Computed properties of Zr4CdAg (P4/mmm)

This crystal was built from Zr4AuAg (P4/mmm) by replacing Au by Cd.

How was it computed?
The geometry is from r2SCAN (our DFT code, 500 eV cutoff) under symmetry constraints. Values from the hybrid HSE06 (our DFT code) follow a separate relaxation.

Computing times, on virtual CPUs of a shared AMD EPYC server
Method | k-points | One run
r2SCAN (our DFT code) | 11×11×3 | 33 s on 1 CPU
LAK (VASP) | 11×11×3 | not given
rMS-RPBEl (VASP) | 11×11×3 | not given
HSE06 (our DFT code) | 9×9×3 | 28 s on 4 CPUs
One run is the wall time to compute the 6-atom cell from scratch, at fixed geometry with those k-points, plus any analysis of its bands, orbitals and charges, which differs between methods.

The plasma energy is the unscreened one, from the bands' slopes on the Fermi surface, which was sampled on a fine grid of its own, and not on the k-mesh. It is not the plasmon's energy, which is shifted by transitions between bands. Among metals that have been measured, Drude fits to optical data mostly come within 10% of such values for simple and noble metals. They are up to about 40% lower for transition metals and their compounds, and lower still for strongly correlated ones. The mean over directions is a root mean square. The product ρλ of resistivity and mean free path follows from the Fermi surface alone, which was sampled on a fine grid of its own, and not on the k-mesh. It assumes one mean free path λ for all electrons, and gives neither ρ nor λ by itself. The smaller it is, the less resistivity a thin film's or wire's surfaces add. As a guide to real films it is rough: among metals that have been measured, fits to resistivity against thickness match it for some, and are larger for most, at times tenfold. The mean over directions is a harmonic one, and can be far from the value in any one direction: here the values in the basal plane and along c differ by a factor of up to 2.2. HSE06 tends to make a metal's bands too wide and its moments too large, so a GGA is often nearer to measurement.

Where are the atoms?
The crystal is tetragonal (P4/mmm). Its primitive cell in JSON:
{"lattice_angstrom": [[3.2129, 0.0, 0.0], [0.0, 3.2129, 0.0], [0.0, 0.0, 12.7011]], "species": ["Zr", "Zr", "Zr", "Zr", "Ag", "Cd"], "fractional": [[0.0, 0.0, 0.3276], [0.0, 0.0, 0.6724], [0.5, 0.5, 0.1569], [0.5, 0.5, 0.8431], [0.0, 0.0, 0.0], [0.5, 0.5, 0.5]]}

What does the calculation predict?
Property | r2SCAN | HSE06
Formation energy (eV/atom) | −0.115 | −0.118
Volume per atom (Å³) | 21.85 | 22.01
Drude plasma energy (mean over directions), in eV | 3.08 | n/a
Resistivity times mean free path, ρλ (mean over directions), in 10⁻¹⁶ Ω m² | 20.3 | n/a

It has no band gap in r2SCAN, and the states at the Fermi level are mainly Zr d. It has none in HSE06 either. PBEsol in our DFT code disagrees on the resistivity times mean free path, ρλ (mean over directions), giving 14.2 × 10⁻¹⁶ Ω m².

What is known of its stability?
At 0 K, PBEsol in our DFT code finds no imaginary vibration in a supercell of 192 atoms.